Relaxed structures: MgMnZnN3

In MgMnZnN3, the spins of the Mn atoms were started parallel, alternating in sign from one plane of Mn to the next, or absent. Indices refer to the conventional cell of the ordered crystal (Cc). The atoms, the lattice and the sizes of the moments relaxed in each state.

MgMnZnN3 (Cc), spins ferromagnetic, relaxed in PBE (Quantum ESPRESSO):
{"group": "Cc", "cell": {"a": 9.705, "b": 5.621, "c": 5.181, "beta": 90.0}, "sites": [["Mg", "4a", 0.1642, 0.1731, 0.036], ["Mn", "4a", 0.5, 0.1659, 0.0389], ["N", "4a", 0.1518, 0.1883, 0.6285], ["N", "4a", 0.353, 0.3219, 0.1376], ["N", "4a", 0.4953, 0.1314, 0.6853], ["Zn", "4a", 0.3358, 0.3328, 0.5292]]}

MgMnZnN3 (Cc), spins alternating (001) planes, relaxed in PBE (Quantum ESPRESSO):
{"group": "Cc", "cell": {"a": 9.686, "b": 5.621, "c": 5.175, "beta": 90.06}, "sites": [["Mg", "4a", 0.1637, 0.1733, 0.0365], ["Mn", "4a", 0, 0.3351, 0.5392], ["N", "4a", 0.1516, 0.1882, 0.6276], ["N", "4a", 0.3531, 0.3221, 0.1371], ["N", "4a", 0.4956, 0.1296, 0.6865], ["Zn", "4a", 0.3359, 0.3329, 0.5288]]}

MgMnZnN3 (Cc), no spin, relaxed in PBE (Quantum ESPRESSO):
{"group": "Cc", "cell": {"a": 9.694, "b": 5.608, "c": 5.155, "beta": 90.02}, "sites": [["Mg", "4a", 0.1629, 0.1741, 0.0365], ["Mn", "4a", 0.4997, 0.1646, 0.0396], ["N", "4a", 0.1519, 0.1887, 0.6245], ["N", "4a", 0.3536, 0.3212, 0.1355], ["N", "4a", 0.4957, 0.1264, 0.6896], ["Zn", "4a", 0.3361, 0.3319, 0.5299]]}
